Relaxed structures: ScSb3Se2Te4

One point defect at a time was put into ScSb3Se2Te4: Te-on-Sb antisite (site 2 of 3); Te vacancy (site 3 of 4); Sb-on-Te antisite (site 4 of 4). The perfect cell has 30 atoms. Its lattice was held, and the atoms relaxed.

ScSb3Se2Te4 (Cm), relaxed in PBE+D3(BJ) (VASP):
{"group": "Cm", "cell": {"a": 7.163, "b": 4.136, "c": 19.812, "beta": 96.92}, "sites": [["Sb", "2a", 0.1989, 0, 0.5999], ["Sb", "2a", 0.2014, 0.5, 0.1024], ["Sb", "2a", 0.2996, 0, 0.8965], ["Sc", "2a", 0.2993, 0.5, 0.3989], ["Se", "2a", 0.1122, 0, 0.3387], ["Se", "2a", 0.3908, 0.5, 0.6744], ["Te", "2a", 0.1026, 0.5, 0.8059], ["Te", "2a", 0.3976, 0, 0.1914], ["Te", "2a", 0.4979, 0, 0.4939], ["Te", "2a", 0.4998, 0.5, 0.998]]}

A neutral Te-on-Sb antisite (site 2 of 3) in ScSb3Se2Te4 (Cm), 30-atom cell, spin-polarized, relaxed in PBE+D3(BJ) (VASP):
30
Lattice="-6.2035 -3.5816 0 -6.2035 3.5816 0 2.0678 -1.1939 -19.6674" pbc="T T T"
Te -4.132 -0.002 -17.717
Sb -6.202 -3.58 -17.626
Sb -8.272 -0.002 -17.626
Te -8.251 -2.37 -15.877
Te -4.141 -2.414 -15.877
Te -6.212 1.199 -15.886
Se -10.339 -1.187 -13.019
Se -6.21 -1.198 -13.019
Se -2.068 -1.193 -13.018
Sc -8.272 0 -11.823
Sc -4.139 0.002 -11.824
Sc -0.001 0 -11.823
Te -4.137 -2.387 -9.965
Te -6.201 1.192 -9.961
Te -2.069 1.195 -9.965
Sb -10.337 -1.185 -7.872
Sb -6.21 -1.2 -7.872
Sb -2.074 -1.19 -7.878
Se -8.269 0.009 -6.417
Se -4.143 0.004 -6.422
Se -0.006 -0.006 -6.417
Te -8.273 -2.386 -3.809
Te -4.138 -2.387 -3.809
Te -6.193 1.188 -3.818
Sb -10.334 -1.194 -2.029
Sb -6.2 -1.198 -2.029
Sb -2.063 -1.197 -2.049
Te -6.206 -3.575 -0.02
Te -8.278 -0.001 -0.02
Te -4.127 -0.005 -0.024

A neutral Te vacancy (site 3 of 4) in ScSb3Se2Te4 (Cm), 30-atom cell, relaxed in PBE+D3(BJ) (VASP):
29
Lattice="-6.2035 -3.5816 0 -6.2035 3.5816 0 2.0678 -1.1939 -19.6674" pbc="T T T"
Sb -6.171 -3.578 -17.746
Sb -8.258 -0.03 -17.746
Sb -4.142 0.004 -17.748
Te -4.22 -2.444 -15.964
Te -8.264 -2.287 -15.964
Te -6.094 1.131 -15.968
Se -6.218 -1.186 -12.989
Se -2.075 -1.19 -13.046
Se -4.149 2.396 -12.989
Sc -8.281 0.013 -11.817
Sc -4.139 0.002 -11.819
Sc -0.016 0.002 -11.817
Te -8.281 -2.38 -9.947
Te -4.147 -2.383 -9.947
Te -6.217 1.202 -9.943
Sb -2.099 -1.176 -7.856
Sb -6.195 -1.177 -7.847
Sb -4.146 2.372 -7.847
Se -8.285 0.01 -6.392
Se -0.016 0.007 -6.392
Se -4.143 0.004 -6.34
Te -4.143 -2.458 -3.771
Te -8.214 -2.346 -3.771
Te -6.262 1.228 -3.763
Sb -5.869 -1.007 -1.968
Sb -2.319 -1.049 -2.041
Sb -4.13 2.005 -1.968
Te -12.397 0 -0.036
Te -8.266 -0.009 -0.036

A neutral Sb-on-Te antisite (site 4 of 4) in ScSb3Se2Te4 (Cm), 30-atom cell, relaxed in PBE+D3(BJ) (VASP):
30
Lattice="-6.2035 -3.5816 0 -6.2035 3.5816 0 2.0678 -1.1939 -19.6674" pbc="T T T"
Sb -8.265 -0.004 -17.652
Sb -4.129 -0.003 -17.652
Sb 0.005 -0.003 -17.665
Te -4.132 -2.393 -15.896
Te -6.198 1.193 -15.896
Te -2.062 1.19 -15.898
Se -6.232 -1.2 -13.002
Se -2.077 -1.166 -13.002
Se -4.125 2.382 -13.003
Sc -8.277 0.03 -11.801
Sc -4.165 -0.01 -11.801
Sc 0.016 -0.009 -11.8
Te -4.139 -2.386 -9.936
Te -6.207 1.196 -9.936
Sb -2.073 1.197 -9.882
Sb -6.322 -1.256 -7.905
Sb -2.073 -1.06 -7.905
Sb -4.029 2.326 -7.904
Se -8.276 -0.051 -6.393
Se -4.094 0.029 -6.393
Se -0.052 0.03 -6.392
Te -4.13 -2.392 -3.846
Te -6.197 1.191 -3.846
Te -2.063 1.191 -3.848
Sb -6.203 -1.203 -2.074
Sb -2.06 -1.19 -2.074
Sb -4.12 2.379 -2.074
Te -8.266 0 -0.013
Te -4.133 -0.005 -0.013
Te -6.197 3.578 -0.011
